Relaxed structures: Ag2HgSnS2Se2

In Ag2HgSnS2Se2, one S atom in 8 was replaced by As or Br. All runs used one cell of 32 atoms, in which the atoms and the lattice relaxed.

As substituting for S in Ag2HgSnS2Se2 (C2), 1 in 8, relaxed in r2SCAN:
32
Lattice="-2.5447 5.8419 5.2701 -2.5759 -5.9148 5.3355 13.5301 0.0355 0.0702" pbc="T T T"
Hg 6.745 -0.087 0.269
Ag 2.721 0.044 1.586
S 0.61 1.4 1.946
As 7.657 -1.497 2.172
Sn 5.515 -2.846 2.697
Sn 12.234 0.089 2.71
S 3.525 -1.548 3.343
S 10.361 1.505 3.358
Ag 1.614 2.862 3.732
Ag 1.525 -2.998 3.756
Ag 8.341 0.139 3.995
Se 6.159 -4.403 4.618
Se -0.484 -1.413 4.578
Se 6.175 1.467 4.605
Se -0.366 4.487 4.591
Hg -2.466 3.024 5.292
Hg 10.953 -2.873 5.365
Hg 4.033 -0.102 5.428
Se 2.081 -4.316 6.007
Se 2.06 1.547 6.019
Se 8.904 4.489 6.006
Se 8.843 -1.412 6.104
Ag 6.968 2.774 6.71
Ag 6.832 -3.066 6.771
Ag 0.11 -0.068 6.833
S -1.942 1.347 7.245
S 4.835 -1.59 7.386
Sn 2.874 -2.907 7.988
Sn -3.818 -0.019 7.976
S 0.993 -1.536 8.646
S 7.786 1.375 8.648
Ag 5.719 0.024 9.162

As substituting for S in Ag2HgSnS2Se2 (C2), 1 in 8, relaxed in PBEsol:
32
Lattice="-2.5304 5.8097 5.2399 -2.5595 -5.8776 5.3007 13.3141 0.0332 0.0046" pbc="T T T"
Hg 6.616 -0.09 0.18
Ag 2.66 0.021 1.541
S 0.637 1.408 1.949
As 7.559 -1.463 2.097
Sn 5.417 -2.82 2.627
Sn 12.029 0.089 2.634
S 3.415 -1.531 3.29
S 10.145 1.524 3.264
Ag 1.562 2.849 3.738
Ag 1.466 -2.964 3.752
Ag 8.211 0.144 3.922
Se 6.051 -4.37 4.576
Se -0.494 -1.421 4.578
Se 6.088 1.457 4.567
Se -0.365 4.437 4.588
Hg 10.748 -2.9 5.272
Hg 3.986 -0.1 5.337
Hg -2.456 2.972 5.273
Se 1.987 -4.311 5.929
Se 1.985 1.503 5.938
Se 8.721 4.461 5.88
Se 8.655 -1.414 5.968
Ag 6.862 2.778 6.632
Ag 6.694 -3.012 6.676
Ag 0.064 -0.06 6.76
S -1.908 1.362 7.219
S 4.763 -1.553 7.304
Sn 2.797 -2.884 7.902
Sn -3.798 -0.025 7.929
S 7.572 1.369 8.533
S 0.888 -1.516 8.554
Ag 5.559 0.031 9.068

Br substituting for S in Ag2HgSnS2Se2 (C2), 1 in 8, relaxed in r2SCAN:
32
Lattice="-2.5667 5.8814 5.316 -2.6231 -5.939 5.3523 13.6138 0.0629 0.0247" pbc="T T T"
Ag 2.576 -0.086 1.627
Br 7.803 -1.257 1.961
S 0.597 1.427 1.952
Sn 5.475 -2.786 2.598
Sn -1.288 0.064 2.669
Sn 5.506 2.987 2.728
S 10.493 1.587 3.349
S 3.423 -1.6 3.408
Ag 1.554 2.814 3.812
Ag 1.456 -3.093 3.89
Ag 8.526 0.371 4.233
Se 6.33 -4.313 4.574
Se -0.523 -1.434 4.614
Se -0.363 4.524 4.609
Se 6.161 1.437 4.659
Hg 10.973 -2.837 5.322
Hg 3.971 -0.096 5.398
Hg -2.441 3.042 5.378
Se 9.027 4.587 5.998
Se 8.86 -1.41 6.13
Se 1.981 1.472 6.053
Se 1.998 -4.43 6.153
Ag 7.3 2.723 6.625
Ag 6.796 -3.036 6.834
Ag 0.038 -0.142 6.893
S -1.975 1.348 7.328
S 4.788 -1.606 7.395
Sn -3.882 -0.003 8.02
S 0.94 -1.614 8.733
S 7.8 1.399 8.683
Ag 5.747 -0.018 9.105
Hg 1.522 0.34 10.333

Br substituting for S in Ag2HgSnS2Se2 (C2), 1 in 8, relaxed in PBEsol:
32
Lattice="-2.5615 5.8845 5.3204 -2.6052 -5.9319 5.3514 13.2859 0.0494 -0.1053" pbc="T T T"
Ag 2.524 -0.087 1.526
Br 7.442 -1.371 1.947
S 0.627 1.434 1.96
Sn 5.235 -2.894 2.598
Sn -1.273 0.061 2.678
S 10.156 1.583 3.204
S 3.287 -1.54 3.345
Ag 1.442 2.866 3.789
Ag 1.396 -3.044 3.872
Ag 8.306 0.302 4.108
Se 6.152 -4.365 4.57
Se -0.525 -1.438 4.645
Se 6.056 1.485 4.596
Se -0.427 4.488 4.625
Hg 10.689 -2.895 5.213
Hg 3.949 -0.05 5.307
Hg -2.494 2.977 5.385
Se 1.898 1.467 5.938
Se 8.709 4.581 5.863
Se 8.592 -1.434 5.975
Se 1.872 -4.425 6.06
Ag 7.039 2.787 6.598
Ag 6.592 -2.987 6.722
Ag 0.006 -0.087 6.831
S 4.664 -1.556 7.302
S -1.939 1.385 7.342
Sn 2.755 -2.926 7.984
Sn -3.862 0.011 8.017
S 0.785 -1.597 8.638
S 7.485 1.417 8.57
Ag 5.519 -0.012 9.023
Hg 1.357 0.255 10.29
